Relaxed structures: SrFeO3

In SrFeO3, one Sr atom in 8 was replaced by Ru or Ir. All runs used one cell of 40 atoms, in which the atoms and the lattice relaxed.

Ru substituting for Sr in SrFeO3 (Pm-3m), 1 in 8, spin-polarized, relaxed in r2SCAN (doubtful: the result may have an error that comes from the set-up or the analysis):
40
Lattice="7.6515 0 0 0 7.7231 0.0488 0 0.0488 7.7349" pbc="T T T"
Sr 3.829 0.039 0.043
O 2.1 1.935 0.02
O 5.557 1.935 0.02
Sr 0.003 3.801 0.089
Sr 3.829 3.789 0.083
O 3.829 5.81 1.665
Fe 1.901 1.934 1.914
Fe 5.756 1.934 1.914
O 0.003 1.984 1.901
O 1.894 3.955 1.869
O 5.763 3.955 1.869
Fe 1.885 5.862 1.958
Fe 5.772 5.862 1.958
O 1.989 0.021 2.062
O 5.668 0.021 2.062
O 3.829 1.991 2.104
O 0.003 5.828 2.258
Sr 0.003 0.109 3.712
Sr 3.829 0.062 3.848
Sr 3.829 3.817 3.827
Sr 0.003 3.898 3.82
O 1.76 2.031 3.989
O 5.897 2.031 3.989
O 2.168 5.746 3.952
O 5.489 5.746 3.952
O 0.003 5.92 5.566
O 3.829 1.948 5.706
Fe 1.986 5.758 5.775
Fe 5.671 5.758 5.775
O 1.825 7.723 5.849
O 5.833 7.723 5.849
Fe 1.938 1.964 5.857
Fe 5.719 1.964 5.857
O 1.817 3.893 5.937
O 5.84 3.893 5.937
O 3.829 5.802 6.132
O 0.003 1.526 6.246
Ru 0.003 7.34 6.876
O 1.401 6.134 7.688
O 6.256 6.134 7.688

Ru substituting for Sr in SrFeO3 (Pm-3m), 1 in 8, spin-polarized, relaxed in PBEsol (doubtful: the result may have an error that comes from the set-up or the analysis):
40
Lattice="7.5387 0 0 0 7.6018 0.0494 0 0.0494 7.6068" pbc="T T T"
O 2.043 1.909 0.028
O 5.501 1.909 0.028
Sr 3.772 0.043 0.055
Sr 0.003 3.736 0.083
Sr 3.772 3.736 0.086
O 3.772 5.716 1.671
O 1.869 3.87 1.849
O 5.675 3.87 1.849
O 0.003 1.945 1.873
Fe 1.873 1.917 1.911
Fe 5.671 1.917 1.911
O 1.951 0.033 2.004
O 5.593 0.033 2.004
O 3.772 1.955 2.045
Fe 1.859 5.776 1.952
Fe 5.685 5.776 1.952
O 0.003 5.73 2.204
Sr 0.003 0.1 3.663
Sr 3.772 0.063 3.781
Sr 0.003 3.827 3.761
Sr 3.772 3.769 3.766
O 2.116 5.672 3.849
O 5.428 5.672 3.849
O 1.763 1.985 3.883
O 5.781 1.985 3.883
O 0.003 5.802 5.509
O 3.772 1.919 5.622
Fe 1.961 5.67 5.681
Fe 5.583 5.67 5.681
Fe 1.915 1.935 5.771
Fe 5.629 1.935 5.771
O 1.809 3.834 5.813
O 5.735 3.834 5.813
O 1.79 7.605 5.77
O 5.754 7.605 5.77
O 3.772 5.722 5.993
O 0.003 1.538 6.076
Ru 0.003 7.217 6.803
O 1.403 6.025 7.595
O 6.142 6.025 7.595

Ir substituting for Sr in SrFeO3 (Pm-3m), 1 in 8, spin-polarized, relaxed in r2SCAN (doubtful: the result may have an error that comes from the set-up or the analysis):
{"group": "R3", "cell": {"a": 10.904, "c": 13.386}, "sites": [["Fe", "3a", 0, 0, 0.2477], ["Fe", "3a", 0, 0, 0.7362], ["Fe", "9b", 0.002, 0.4975, 0.2496], ["Fe", "9b", 0.0114, 0.4981, 0.7489], ["Ir", "3a", 0, 0, 0.9384], ["O", "9b", 0.0158, 0.7336, 0.501], ["O", "9b", 0.0169, 0.8295, 0.9981], ["O", "9b", 0.0585, 0.8882, 0.6651], ["O", "9b", 0.0656, 0.3814, 0.6712], ["O", "9b", 0.0753, 0.1741, 0.1768], ["O", "9b", 0.101, 0.4277, 0.1665], ["O", "9b", 0.1573, 0.0478, 0.8427], ["O", "9b", 0.1798, 0.1044, 0.3367], ["Sr", "3a", 0, 0, 0.4938], ["Sr", "9b", 0.0066, 0.5023, 0.9999], ["Sr", "9b", 0.1723, 0.8268, 0.8332]]}

Ir substituting for Sr in SrFeO3 (Pm-3m), 1 in 8, spin-polarized, relaxed in PBEsol (doubtful: the result may have an error that comes from the set-up or the analysis):
{"group": "R3", "cell": {"a": 10.703, "c": 13.145}, "sites": [["Fe", "3a", 0, 0, 0.2516], ["Fe", "3a", 0, 0, 0.7362], ["Fe", "9b", 0.0076, 0.4999, 0.7517], ["Fe", "9b", 0.1635, 0.3342, 0.5844], ["Ir", "3a", 0, 0, 0.9363], ["O", "9b", 0.0065, 0.7325, 0.4974], ["O", "9b", 0.0081, 0.8158, 0.9939], ["O", "9b", 0.0619, 0.8915, 0.6659], ["O", "9b", 0.064, 0.3908, 0.6726], ["O", "9b", 0.0768, 0.1708, 0.1754], ["O", "9b", 0.0976, 0.4293, 0.1708], ["O", "9b", 0.1586, 0.0493, 0.8388], ["O", "9b", 0.172, 0.0978, 0.3366], ["Sr", "3a", 0, 0, 0.4966], ["Sr", "9b", 0.0069, 0.5021, 0.001], ["Sr", "9b", 0.174, 0.8258, 0.8331]]}
